Relaxed structures from a DFT study of vanadium (V, which isn't a vacancy) on Si's site in Si2ON2 (Cmc21)

They can include metastable forms and reference structures, such as a clean host or a free molecule. Learned potentials proposed many of the starting structures, and made any amorphous part.

A periodic cell (N64O32Si63V, charge +1), relaxed in r2SCAN:
160
Lattice="-8.8846 0 9.712 8.8846 0 9.712 -8.8846 11.0019 0" pbc="T T T"
N -6.378 7.555 0.752
Si -2.894 1.93 2.443
Si -1.576 4.673 2.426
Si -6.01 7.415 2.433
Si -7.312 10.166 2.471
O -8.888 9.862 2.636
O -4.439 7.1 2.675
N -1.948 0.688 3.178
N 1.949 0.688 3.183
N -2.506 3.438 3.185
N -6.943 6.183 3.18
N -6.383 8.928 3.19
Si -6.014 3.59 4.841
Si -1.575 0.83 4.853
Si 1.57 0.832 4.868
Si -2.87 3.584 4.859
Si -7.314 6.332 4.854
Si -1.572 6.332 4.852
Si -11.751 9.08 4.857
Si -6.008 9.078 4.869
O -0.001 1.155 5.092
O -4.444 3.907 5.107
O -8.883 6.658 5.105
O -4.439 9.41 5.106
N -6.378 2.07 5.594
N -2.496 2.072 5.61
N 2.497 2.072 5.611
N -6.947 4.818 5.607
N -1.943 4.823 5.609
N -6.381 7.566 5.611
N -2.5 7.57 5.608
N -10.826 10.323 5.608
N -6.944 10.32 5.61
Si -5.968 1.955 7.243
Si -2.843 1.923 7.285
Si 2.86 1.922 7.287
Si -7.326 4.675 7.276
Si -1.569 4.678 7.28
Si 1.567 4.669 7.282
Si -11.75 7.425 7.283
Si -6.013 7.419 7.284
Si -2.871 7.418 7.279
Si -10.453 10.173 7.281
Si -7.315 10.169 7.286
Si -1.594 10.176 7.286
O -4.425 1.599 7.535
O 4.431 1.6 7.526
O -8.89 4.335 7.533
O -0.002 4.346 7.529
O -4.442 7.09 7.53
O -8.885 9.839 7.527
N -6.898 0.661 7.977
N -1.932 0.681 8.041
N 1.935 0.679 8.037
N -6.393 3.423 8.041
N -2.487 3.432 8.037
N 2.49 3.431 8.038
N -10.826 6.184 8.038
N -6.943 6.175 8.037
N -1.94 6.184 8.037
N 1.943 6.179 8.034
N -11.381 8.935 8.039
N -6.387 8.928 8.036
N -2.503 8.928 8.038
Si -1.565 0.826 9.715
Si 1.572 0.826 9.712
Si 7.197 0.829 9.713
V -7.305 0.857 9.699
Si -11.782 3.594 9.709
Si -5.98 3.638 9.699
Si -2.841 3.582 9.71
Si 2.857 3.58 9.711
Si -10.462 6.326 9.712
Si -7.323 6.335 9.707
Si -1.568 6.332 9.71
Si 1.565 6.32 9.705
Si -14.866 9.03 9.691
Si -11.739 9.081 9.712
Si -6.022 9.077 9.709
Si -2.885 9.063 9.709
O -4.416 3.933 9.941
O -13.322 9.416 9.947
O -8.982 1.195 9.98
O 0.003 1.157 9.964
O 4.422 3.934 9.953
O -8.891 6.653 9.959
O 0.002 6.673 9.953
O -4.45 9.399 9.956
N -6.312 2.117 10.506
N -2.497 2.069 10.468
N 2.502 2.066 10.464
N 6.316 2.076 10.472
N -10.835 4.815 10.466
N -6.944 4.82 10.466
N -1.923 4.821 10.466
N 1.923 4.816 10.462
N -11.387 7.569 10.464
N -6.388 7.564 10.46
N -2.501 7.565 10.468
N -15.796 10.291 10.484
N -10.823 10.32 10.471
N -6.947 10.316 10.463
N -1.974 10.318 10.467
Si -2.843 1.925 12.146
Si 2.861 1.922 12.138
Si -7.316 4.675 12.145
Si -1.568 4.678 12.142
Si 1.565 4.673 12.137
Si -11.751 7.426 12.139
Si -6.013 7.419 12.132
Si -2.87 7.421 12.142
Si -10.45 10.172 12.144
Si -7.314 10.168 12.135
Si -1.59 10.179 12.139
Si -5.976 1.935 12.202
O -4.417 1.583 12.408
O 4.427 1.593 12.412
O -8.886 4.339 12.378
O -0.001 4.345 12.395
O -4.442 7.094 12.382
O -8.881 9.835 12.388
N -1.92 0.685 12.898
N 1.933 0.68 12.89
N -6.379 3.443 12.908
N -2.498 3.439 12.893
N 2.497 3.437 12.887
N -10.824 6.185 12.89
N -6.945 6.183 12.891
N -1.94 6.186 12.896
N -11.384 8.936 12.895
N -6.378 8.93 12.884
N -2.497 8.933 12.896
Si -1.567 0.831 14.574
Si 1.568 0.825 14.558
Si -6.012 3.588 14.585
Si -2.867 3.584 14.567
Si -7.318 6.33 14.563
Si -1.57 6.332 14.569
Si -11.753 9.08 14.567
Si -6.003 9.069 14.55
O 0.005 1.156 14.835
O -4.439 3.907 14.821
O -8.886 6.661 14.812
O -4.439 9.407 14.813
N -2.5 2.072 15.321
N -6.945 4.825 15.324
N -1.941 4.822 15.323
N -6.382 7.566 15.314
N -2.498 7.571 15.323
N -10.823 10.319 15.324
N -6.95 10.303 15.301
Si -2.888 1.935 16.987
Si -1.578 4.673 16.996
Si -6.008 7.402 16.981
Si -7.326 10.12 16.954
O -4.439 7.099 17.243
O -8.893 9.884 17.26
N -1.979 0.682 17.75
N -6.391 8.919 17.742
N -2.512 3.437 17.751

A periodic cell (N64O32Si63V, charge -1, atomic moments summing to 1.8 μB), relaxed in r2SCAN:
160
Lattice="-8.8846 0 9.712 8.8846 0 9.712 -8.8846 11.0019 0" pbc="T T T"
N -6.338 7.519 0.742
Si -2.949 1.938 2.441
Si -1.578 4.672 2.417
Si -6.012 7.424 2.425
Si -7.316 10.165 2.415
O -4.439 7.102 2.699
O -8.902 9.896 2.735
N -1.99 0.705 3.174
N 1.971 0.683 3.166
N -2.523 3.448 3.175
N -6.945 6.185 3.181
N -6.403 8.917 3.198
Si -1.584 0.845 4.839
Si 1.571 0.828 4.829
Si -6.016 3.585 4.841
Si -1.572 6.344 4.846
Si -2.877 3.597 4.852
Si -7.314 6.327 4.856
Si -11.763 9.093 4.851
Si -6.024 9.074 4.858
O -0.005 1.151 5.069
O -4.447 3.936 5.091
O -8.887 6.659 5.101
O -4.451 9.404 5.11
N -6.359 2.071 5.568
N -2.489 2.092 5.605
N 2.48 2.07 5.608
N -6.951 4.816 5.609
N -1.945 4.836 5.602
N -6.391 7.565 5.617
N -2.5 7.581 5.608
N -10.845 10.34 5.608
N -6.949 10.323 5.606
Si -6.012 1.916 7.258
Si -2.859 1.944 7.278
Si 2.843 1.924 7.278
Si -7.316 4.66 7.286
Si -1.571 4.691 7.274
Si 1.568 4.679 7.275
Si -11.756 7.432 7.283
Si -6.024 7.42 7.287
Si -2.876 7.435 7.283
Si -10.469 10.187 7.281
Si -7.324 10.178 7.276
Si -1.58 10.188 7.294
O -4.425 1.643 7.509
O 4.417 1.608 7.515
O -8.896 4.344 7.525
O -0.003 4.367 7.517
O -4.448 7.101 7.529
O -8.897 9.853 7.517
N -6.929 0.666 7.876
N -1.947 0.695 8.039
N 1.922 0.684 8.039
N -6.381 3.431 8.038
N -2.463 3.441 8.037
N 2.467 3.427 8.035
N -10.832 6.189 8.039
N -6.955 6.181 8.036
N -1.944 6.197 8.037
N 1.947 6.177 8.032
N -11.39 8.942 8.035
N -6.397 8.937 8.031
N -2.512 8.942 8.04
Si -1.596 0.843 9.716
Si 1.555 0.832 9.713
V -7.435 0.945 9.724
Si 7.17 0.886 9.738
Si -5.944 3.616 9.71
Si -2.847 3.616 9.704
Si 2.827 3.59 9.708
Si 5.935 3.605 9.711
Si -10.472 6.333 9.714
Si -7.324 6.326 9.71
Si 1.573 6.331 9.705
Si -1.559 6.351 9.709
Si -14.927 9.065 9.706
Si -11.777 9.091 9.707
Si -6.03 9.083 9.704
Si -2.882 9.089 9.713
O 4.377 4.014 9.929
O -4.387 4.081 9.873
O 0.008 6.707 9.941
O -13.344 9.407 9.931
O -0.018 1.164 9.965
O -8.898 6.648 9.964
O -4.458 9.406 9.955
O -9.146 1.443 10.087
N -2.529 2.091 10.472
N 2.495 2.07 10.464
N 6.132 2.066 10.456
N -6.16 2.155 10.513
N -10.855 4.817 10.461
N -6.93 4.83 10.46
N -1.893 4.833 10.466
N 1.872 4.806 10.458
N -11.392 7.583 10.467
N -6.398 7.573 10.455
N -2.501 7.58 10.465
N -15.88 10.2 10.485
N -10.851 10.334 10.469
N -6.958 10.322 10.46
N -1.972 10.336 10.469
Si 2.829 1.926 12.149
Si -7.308 4.66 12.129
Si -1.569 4.695 12.147
Si 1.554 4.684 12.14
Si -11.758 7.434 12.142
Si -6.021 7.417 12.125
Si -2.875 7.439 12.138
Si -10.46 10.183 12.138
Si -7.327 10.171 12.135
Si -1.581 10.202 12.139
Si -5.954 1.937 12.158
Si -2.859 1.939 12.161
O -8.889 4.349 12.369
O -0.009 4.358 12.426
O -4.446 7.096 12.372
O -8.895 9.817 12.366
O -4.399 1.598 12.526
O 4.383 1.598 12.478
N -1.905 0.7 12.891
N 1.892 0.687 12.884
N -6.383 3.442 12.916
N 2.484 3.448 12.881
N -2.498 3.459 12.898
N -10.821 6.191 12.884
N -6.949 6.18 12.881
N -1.946 6.203 12.898
N -11.396 8.949 12.894
N -6.381 8.931 12.868
N -2.508 8.949 12.89
Si -6.023 9.067 14.544
Si -1.566 0.839 14.575
Si 1.567 0.822 14.575
Si -6.022 3.582 14.577
Si -2.877 3.591 14.572
Si -7.313 6.329 14.554
Si -1.575 6.341 14.572
Si -11.762 9.094 14.57
O -0.001 1.17 14.838
O -4.448 3.909 14.833
O -8.885 6.665 14.807
O -4.453 9.406 14.802
N -2.501 2.081 15.322
N -6.949 4.824 15.318
N -1.953 4.833 15.327
N -6.374 7.555 15.304
N -2.497 7.586 15.323
N -10.84 10.335 15.326
N -6.984 10.277 15.266
Si -2.894 1.933 16.99
Si -1.584 4.674 17.002
Si -6.015 7.419 16.983
Si -7.315 10.166 16.964
O -4.44 7.092 17.227
O -8.898 9.845 17.229
N -6.4 8.913 17.732
N -2 0.683 17.759
N -2.533 3.445 17.755

A periodic cell (N64O32Si63V, charge -2, atomic moments summing to 2.4 μB), relaxed in r2SCAN:
160
Lattice="-8.8846 0 9.712 8.8846 0 9.712 -8.8846 11.0019 0" pbc="T T T"
N -6.32 7.504 0.736
Si -2.958 1.926 2.413
Si -1.579 4.665 2.415
Si -6.013 7.423 2.42
Si -10.452 10.212 2.429
Si -7.312 10.165 2.402
O -4.439 7.102 2.703
O -8.897 9.904 2.767
N -1.997 0.707 3.178
N 1.982 0.672 3.172
N -2.524 3.437 3.164
N -6.942 6.18 3.179
N -6.409 8.907 3.2
Si -1.583 0.85 4.836
Si 1.575 0.82 4.824
Si -6.015 3.578 4.84
Si -2.876 3.593 4.841
Si -1.572 6.343 4.845
Si -11.755 9.095 4.848
Si -7.312 6.321 4.854
Si -6.032 9.069 4.854
O -0.003 1.15 5.072
O -4.444 3.939 5.08
O -8.885 6.656 5.097
O -4.458 9.393 5.109
N -6.351 2.066 5.561
N -2.491 2.094 5.607
N 2.484 2.059 5.614
N -6.95 4.811 5.605
N -1.947 4.835 5.601
N -6.392 7.56 5.618
N -2.493 7.587 5.61
N -10.844 10.344 5.609
N -6.953 10.316 5.611
Si -6.038 1.898 7.266
Si -2.876 1.943 7.278
Si 2.859 1.913 7.28
Si -7.311 4.653 7.286
Si -1.573 4.692 7.274
Si 1.57 4.671 7.276
Si -11.755 7.433 7.281
Si -6.022 7.417 7.288
Si -2.87 7.45 7.287
Si -10.471 10.191 7.281
Si -7.322 10.173 7.279
O -4.44 1.63 7.507
O 4.433 1.594 7.512
O -8.897 4.353 7.513
O -0.005 4.364 7.519
O -4.443 7.109 7.526
O -8.898 9.858 7.525
N -6.992 0.667 7.834
N -1.95 0.699 8.04
N 1.931 0.677 8.043
N -6.38 3.428 8.031
N -2.467 3.441 8.034
N 2.47 3.416 8.036
N -10.831 6.193 8.039
N -6.953 6.179 8.033
N -1.942 6.203 8.035
N 1.954 6.17 8.029
N -11.389 8.944 8.037
N -6.393 8.934 8.036
N -2.516 8.962 8.04
Si -1.599 0.849 9.717
Si 1.561 0.828 9.715
V -7.648 0.929 9.693
Si 7.306 0.93 9.745
Si -5.956 3.58 9.718
Si -2.862 3.624 9.7
Si 2.831 3.587 9.709
Si 5.928 3.58 9.715
Si -10.472 6.321 9.716
Si -7.319 6.313 9.709
Si 1.58 6.327 9.703
Si -1.557 6.36 9.707
Si -14.944 9.074 9.709
Si -11.781 9.088 9.709
Si -6.015 9.081 9.709
Si -2.856 9.124 9.718
O 4.373 4.035 9.923
O -4.398 4.09 9.855
O 0.013 6.703 9.937
O -13.347 9.392 9.932
O -0.016 1.161 9.961
O -8.896 6.641 9.96
O -4.444 9.414 9.962
O -9.22 1.801 10.267
N 6.061 2.024 10.424
N -6.391 7.567 10.448
N -6.164 2.138 10.503
N -2.527 2.101 10.471
N 2.5 2.066 10.468
N -10.862 4.808 10.461
N -6.931 4.821 10.461
N -1.9 4.841 10.463
N 1.861 4.796 10.453
N -11.388 7.578 10.467
N -2.487 7.598 10.462
N -15.9 10.178 10.486
N -10.854 10.337 10.466
N -6.955 10.317 10.46
N -1.936 10.363 10.475
Si -5.964 1.927 12.125
Si -7.308 4.646 12.126
Si -1.575 4.697 12.143
Si 1.55 4.681 12.137
Si -11.759 7.432 12.142
Si -6.014 7.407 12.117
Si -2.866 7.449 12.132
Si -10.464 10.185 12.136
Si -7.326 10.163 12.136
Si -2.87 1.941 12.158
Si 2.829 1.921 12.155
O -8.891 4.37 12.387
O -0.015 4.358 12.425
O -4.436 7.095 12.362
O -8.898 9.81 12.357
O -4.404 1.597 12.532
O 4.378 1.597 12.505
N -1.903 0.706 12.884
N 1.885 0.681 12.88
N -6.396 3.427 12.919
N 2.477 3.446 12.879
N -2.504 3.462 12.896
N -10.827 6.189 12.885
N -6.937 6.171 12.88
N -1.945 6.207 12.894
N -11.397 8.95 12.895
N -6.376 8.921 12.861
N -2.501 8.954 12.888
Si -6.02 9.058 14.539
Si -1.567 0.844 14.572
Si 1.574 0.811 14.58
Si -6.026 3.567 14.571
Si -2.882 3.593 14.571
Si -7.308 6.316 14.551
Si -1.574 6.341 14.569
Si -11.766 9.098 14.571
O 0.002 1.161 14.828
O -4.454 3.908 14.831
O -8.881 6.655 14.799
O -4.447 9.393 14.795
N -2.495 2.089 15.32
N -6.95 4.812 15.32
N -1.96 4.838 15.327
N -6.368 7.543 15.299
N -2.488 7.59 15.322
N -6.976 10.263 15.25
N -10.865 10.351 15.323
Si -2.872 1.927 16.998
Si -1.587 4.675 17.004
Si -6.015 7.422 16.983
Si -10.445 10.195 16.999
Si -7.331 10.16 16.959
O -8.903 9.737 17.113
O -4.438 7.088 17.219
N -6.395 8.913 17.729
N -1.928 0.706 17.752
N -2.538 3.448 17.752

A periodic cell (N64O32Si63V, atomic moments summing to 0.9 μB), relaxed in r2SCAN:
160
Lattice="-8.8846 0 9.712 8.8846 0 9.712 -8.8846 11.0019 0" pbc="T T T"
N -6.357 7.547 0.751
Si -2.919 1.93 2.443
Si -1.573 4.669 2.425
Si -6.008 7.422 2.432
Si -7.308 10.169 2.44
O -4.437 7.101 2.687
O -8.89 9.876 2.679
N -1.964 0.694 3.177
N 1.958 0.689 3.18
N -2.512 3.438 3.182
N -6.941 6.187 3.186
N -6.39 8.927 3.196
Si -1.58 0.835 4.849
Si -6.013 3.586 4.849
Si 1.568 0.832 4.853
Si -2.873 3.587 4.857
Si -7.313 6.329 4.861
Si -1.571 6.334 4.853
Si -11.755 9.084 4.856
Si -6.016 9.077 4.865
O -0.005 1.154 5.086
O -4.443 3.92 5.103
O -8.883 6.66 5.107
O -4.444 9.405 5.108
N -6.372 2.071 5.59
N -2.499 2.076 5.61
N 2.485 2.075 5.615
N -6.945 4.818 5.615
N -1.941 4.825 5.608
N -6.387 7.568 5.618
N -2.503 7.57 5.61
N -10.832 10.327 5.61
N -6.943 10.324 5.611
Si -6.003 1.931 7.264
Si -2.862 1.926 7.284
Si 2.848 1.927 7.287
Si -7.317 4.667 7.289
Si -1.571 4.679 7.28
Si 1.567 4.68 7.287
Si -11.749 7.424 7.286
Si -6.018 7.42 7.29
Si -2.875 7.42 7.284
Si -10.457 10.178 7.282
Si -7.315 10.176 7.284
Si -1.589 10.174 7.288
O -4.435 1.604 7.528
O 4.42 1.609 7.521
O -8.889 4.338 7.534
O -0.002 4.356 7.529
O -4.446 7.091 7.532
O -8.886 9.848 7.524
N -6.946 0.671 7.944
N -1.941 0.684 8.041
N 1.93 0.683 8.042
N -6.381 3.429 8.047
N -2.477 3.43 8.038
N 2.477 3.432 8.043
N -10.825 6.182 8.042
N -6.949 6.18 8.042
N -1.942 6.186 8.04
N 1.946 6.184 8.04
N -11.375 8.933 8.038
N -6.387 8.935 8.037
N -2.511 8.929 8.04
Si -1.577 0.834 9.716
Si 1.566 0.832 9.716
V -7.369 0.908 9.734
Si 7.183 0.855 9.715
Si -5.951 3.625 9.711
Si -2.837 3.597 9.71
Si 2.844 3.589 9.714
Si 5.965 3.599 9.711
Si -10.459 6.324 9.716
Si -7.315 6.329 9.716
Si -1.561 6.34 9.712
Si 1.571 6.332 9.712
Si -14.878 9.056 9.702
Si -11.742 9.08 9.711
Si -6.022 9.081 9.711
Si -2.88 9.076 9.712
O -4.391 4.017 9.915
O 4.403 3.979 9.94
O -13.314 9.405 9.944
O -0.005 1.164 9.964
O -9.063 1.356 9.96
O -8.887 6.644 9.967
O 0.006 6.696 9.951
O -4.45 9.404 9.961
N -6.224 2.14 10.519
N -2.513 2.075 10.472
N 2.502 2.071 10.469
N 6.224 2.068 10.464
N -10.84 4.813 10.466
N -6.926 4.825 10.471
N -1.895 4.823 10.468
N 1.901 4.815 10.467
N -11.378 7.572 10.47
N -6.39 7.572 10.465
N -2.5 7.571 10.468
N -15.803 10.264 10.485
N -10.825 10.324 10.47
N -6.949 10.321 10.465
N -1.961 10.326 10.466
Si 2.847 1.925 12.149
Si -7.308 4.67 12.142
Si -1.564 4.684 12.149
Si 1.563 4.68 12.146
Si -11.75 7.426 12.143
Si -6.015 7.421 12.136
Si -2.871 7.428 12.142
Si -10.45 10.175 12.142
Si -7.317 10.171 12.139
Si -1.582 10.188 12.139
Si -5.966 1.942 12.189
Si -2.851 1.93 12.156
O -8.883 4.343 12.377
O 0 4.351 12.42
O -4.442 7.094 12.382
O -8.884 9.823 12.382
O -4.408 1.592 12.475
O 4.407 1.594 12.453
N -1.911 0.69 12.895
N 1.911 0.686 12.89
N -6.378 3.447 12.923
N -2.496 3.447 12.899
N 2.495 3.443 12.89
N -10.82 6.184 12.891
N -6.947 6.185 12.893
N -1.94 6.193 12.899
N -11.388 8.94 12.894
N -6.375 8.935 12.883
N -2.5 8.939 12.894
Si -1.567 0.83 14.576
Si 1.568 0.825 14.57
Si -6.016 3.59 14.59
Si -2.871 3.587 14.572
Si -7.314 6.333 14.566
Si -1.57 6.334 14.573
Si -11.757 9.081 14.568
Si -6.012 9.072 14.556
O 0.001 1.16 14.842
O -4.442 3.91 14.834
O -8.885 6.662 14.815
O -4.443 9.407 14.813
N -2.504 2.072 15.318
N -6.947 4.828 15.33
N -1.942 4.824 15.328
N -6.377 7.564 15.316
N -2.497 7.576 15.325
N -10.832 10.321 15.323
N -6.963 10.296 15.294
Si -2.895 1.931 16.985
Si -1.577 4.669 17.002
Si -6.008 7.417 16.989
Si -7.325 10.147 16.971
O -4.436 7.097 17.24
O -8.9 9.85 17.245
N -2.003 0.673 17.747
N -6.387 8.923 17.743
N -2.521 3.436 17.753

A periodic cell (N64O32Si63V, charge -2, atomic moments summing to 2.6 μB), relaxed in r2SCAN:
160
Lattice="-8.8846 0 9.712 8.8846 0 9.712 -8.8846 11.0019 0" pbc="T T T"
N -6.305 7.489 0.728
Si -2.986 1.933 2.444
Si -1.581 4.662 2.419
Si -6.012 7.424 2.416
Si -7.32 10.172 2.372
O -4.437 7.105 2.707
O -8.911 9.909 2.735
N -2.026 0.698 3.18
N 1.999 0.661 3.168
N -2.527 3.439 3.173
N -6.939 6.178 3.174
N -6.421 8.905 3.193
Si -1.584 0.842 4.83
Si 1.58 0.806 4.812
Si -6.009 3.572 4.836
Si -7.309 6.315 4.849
Si -1.567 6.34 4.849
Si -6.032 9.063 4.843
Si -2.871 3.594 4.851
Si -11.762 9.091 4.851
O -0.001 1.131 5.048
O -4.44 3.943 5.08
O -8.882 6.648 5.098
O -4.455 9.388 5.111
N 2.474 2.049 5.613
N -6.33 2.057 5.551
N -2.464 2.099 5.611
N -6.951 4.803 5.6
N -1.947 4.837 5.608
N -6.386 7.551 5.612
N -2.49 7.58 5.615
N -10.851 10.341 5.611
N -6.95 10.306 5.608
Si -5.997 1.893 7.258
Si -2.841 1.945 7.282
Si 2.843 1.904 7.278
Si -7.307 4.639 7.282
Si -1.566 4.689 7.278
Si 1.576 4.664 7.272
Si -11.748 7.425 7.283
Si -6.026 7.405 7.281
Si -2.873 7.434 7.288
Si -10.469 10.184 7.28
Si -7.326 10.162 7.271
Si -1.566 10.196 7.316
O 4.42 1.595 7.51
O -4.4 1.659 7.504
O -8.896 4.335 7.519
O 0.003 4.37 7.51
O -4.446 7.099 7.524
O -8.899 9.84 7.517
N -6.889 0.648 7.834
N -1.933 0.691 8.045
N 1.926 0.663 8.043
N -6.36 3.427 8.02
N -2.434 3.434 8.049
N 2.455 3.402 8.038
N -10.822 6.187 8.044
N -6.959 6.168 8.028
N -1.942 6.194 8.04
N 1.962 6.157 8.026
N -11.378 8.933 8.039
N -6.411 8.916 8.032
N -2.516 8.944 8.044
Si -1.593 0.847 9.724
Si 1.562 0.821 9.717
V -7.6 0.978 9.723
Si -5.914 3.571 9.702
Si -2.844 3.622 9.708
Si 2.811 3.588 9.71
Si 5.887 3.607 9.713
Si -10.471 6.31 9.722
Si -7.318 6.284 9.707
Si 1.579 6.326 9.698
Si -1.551 6.351 9.712
Si -14.928 9.063 9.7
Si -11.765 9.079 9.712
Si -6.049 9.057 9.706
Si -2.894 9.081 9.716
Si 7.121 0.911 9.795
O -4.37 4.127 9.847
O 4.343 4.088 9.905
O 0.015 6.725 9.922
O -13.329 9.372 9.927
O -0.011 1.165 9.97
O -8.893 6.606 9.967
O -4.478 9.366 9.954
O -9.306 1.518 10.363
N 5.979 2.055 10.444
N -6.407 7.544 10.449
N -6.059 2.118 10.479
N -2.524 2.095 10.481
N 2.507 2.059 10.468
N -10.876 4.8 10.467
N -6.922 4.792 10.452
N -1.871 4.831 10.472
N 1.826 4.787 10.45
N -11.373 7.572 10.476
N -2.501 7.572 10.467
N -15.891 10.159 10.466
N -10.844 10.333 10.471
N -6.97 10.304 10.459
N -2.02 10.335 10.479
Si -5.944 1.906 12.112
Si -7.302 4.629 12.118
Si 1.545 4.679 12.14
Si -11.757 7.431 12.149
Si -6.022 7.395 12.117
Si -2.873 7.436 12.14
Si -10.458 10.179 12.143
Si -7.331 10.153 12.139
Si -1.586 10.207 12.137
Si -2.864 1.931 12.169
Si 2.816 1.918 12.162
Si -1.569 4.688 12.156
O -8.891 4.355 12.371
O -4.444 7.081 12.362
O -8.898 9.784 12.364
O 4.359 1.592 12.545
O -0.013 4.358 12.463
O -4.391 1.585 12.564
N -1.887 0.7 12.896
N 1.872 0.674 12.881
N -6.389 3.41 12.908
N 2.48 3.448 12.875
N -2.502 3.455 12.904
N -10.822 6.187 12.89
N -6.943 6.156 12.876
N -1.947 6.199 12.9
N -11.391 8.947 12.905
N -6.379 8.909 12.86
N -2.509 8.943 12.893
Si -7.304 6.301 14.549
Si -6.027 9.047 14.541
Si -1.554 0.838 14.585
Si 1.578 0.805 14.589
Si -6.026 3.551 14.563
Si -2.881 3.584 14.577
Si -1.572 6.336 14.574
Si -11.761 9.095 14.582
O -4.455 3.889 14.835
O -8.875 6.647 14.803
O -4.455 9.388 14.802
O 0.009 1.171 14.853
N -7.009 10.24 15.245
N -2.49 2.08 15.332
N -6.95 4.796 15.314
N -1.962 4.832 15.333
N -6.358 7.524 15.293
N -2.485 7.585 15.325
N -10.842 10.339 15.343
Si -2.888 1.927 17.002
Si -1.586 4.666 17.009
Si -6.005 7.407 16.979
Si -7.297 10.169 16.97
O -4.428 7.069 17.215
O -8.89 9.834 17.232
N -6.387 8.893 17.719
N -1.979 0.697 17.788
N -2.552 3.448 17.76

A periodic cell (N32O16Si31V, charge -2, atomic moments summing to 2.5 μB), relaxed in r2SCAN:
80
Lattice="8.8846 -5.5009 0 -8.8846 -5.5009 0 0 -5.5009 -9.712" pbc="T T T"
Si 1.584 -10.215 -9.71
O 4.569 -12.277 -9.608
V -7.326 -9.973 -9.557
O -4.502 -12.529 -9.528
O -0.002 -9.89 -9.459
O -0.247 -14.917 -9.433
N -1.99 -11.682 -8.971
N 1.97 -11.722 -8.975
N 7.049 -11.657 -8.971
N 2.548 -9.004 -8.973
N -2.51 -8.899 -8.966
N 6.148 -8.95 -8.98
N -5.84 -8.824 -8.96
N 1.853 -6.347 -8.932
Si 1.587 -11.888 -7.306
Si -1.568 -11.835 -7.311
Si -5.933 -9.113 -7.32
Si -2.849 -9.063 -7.275
Si 2.842 -9.107 -7.281
Si 5.951 -9.074 -7.287
Si -1.528 -6.29 -7.291
Si 1.589 -6.333 -7.296
O -0.003 -12.191 -7.094
O -4.366 -9.419 -6.852
O 4.407 -9.417 -6.94
O 0.013 -6.589 -6.91
N -1.879 -10.306 -6.559
N -2.512 -13.06 -6.55
N 2.489 -13.12 -6.536
N -6.798 -10.388 -6.488
N 1.929 -10.367 -6.549
N 6.916 -10.294 -6.542
N 2.471 -7.614 -6.52
N -2.467 -7.54 -6.546
Si -1.539 -10.168 -4.877
Si 1.603 -10.213 -4.857
Si -6.023 -7.476 -4.88
Si 2.876 -7.453 -4.871
Si -2.864 -7.416 -4.875
Si 6.02 -7.413 -4.872
Si -1.555 -4.666 -4.877
Si 1.616 -4.722 -4.868
O 0.028 -4.38 -4.659
O 0.028 -9.852 -4.618
O -4.442 -7.129 -4.632
O 4.451 -7.089 -4.629
N 1.923 -11.754 -4.162
N -1.944 -11.669 -4.125
N -6.382 -8.973 -4.1
N 2.553 -8.966 -4.145
N -2.467 -8.924 -4.121
N 6.422 -8.918 -4.114
N -1.951 -6.17 -4.106
N 1.947 -6.227 -4.089
Si -2.875 -9.086 -2.452
Si -7.309 -6.33 -2.459
Si 2.864 -9.125 -2.443
Si 1.591 -6.371 -2.42
Si -1.571 -6.338 -2.43
Si 7.329 -6.324 -2.447
Si -2.855 -3.575 -2.44
Si 2.854 -3.594 -2.431
O -0.005 -12.214 -2.254
O -4.448 -9.41 -2.223
O 4.468 -9.403 -2.218
O 0.001 -6.668 -2.192
N 1.899 -10.33 -1.863
N -1.984 -10.336 -1.689
N -6.414 -7.604 -1.69
N -2.516 -7.573 -1.686
N 2.549 -7.579 -1.682
N 6.434 -7.582 -1.69
N -1.936 -4.823 -1.68
N 1.942 -4.849 -1.675
Si -2.949 -7.414 -0.017
Si 3.043 -7.361 -0.026
Si -1.589 -4.668 -0.002
Si 7.248 -4.582 0
Si -2.805 -1.857 -0.023
Si 2.81 -1.944 -0.005
